Relaxed structures: AlN

Films of AlN with (10-10) faces were cut to different thicknesses. Each has the bulk's composition, and bare surfaces. The in-plane lattice was held at the bulk's, and all atoms relaxed.

The (10-10) surface of AlN (P63mc), 16.3 Å film, relaxed in PBE (Quantum ESPRESSO):
24
Lattice="3.1282 0 0 0 5.0146 0 0 0 27.4504" pbc="T T F"
N 1.564 3.143 6.548
Al 1.564 4.904 6.766
Al 0 2.559 7.323
N 0 0.646 7.398
N 0 3.121 9.214
Al 0 0.007 9.251
N 1.564 0.619 10.115
Al 1.564 2.538 10.1
Al 1.564 0.018 11.927
N 1.564 3.121 11.92
N 0 0.615 12.823
Al 0 2.529 12.818
Al 0 0.021 14.632
N 0 3.122 14.628
N 1.564 0.614 15.531
Al 1.564 2.525 15.523
N 1.564 3.126 17.335
Al 1.564 0.031 17.351
N 0 0.613 18.236
Al 0 2.514 18.2
Al 0 0.052 20.127
N 0 3.153 20.052
Al 1.564 2.397 20.685
N 1.564 0.636 20.902
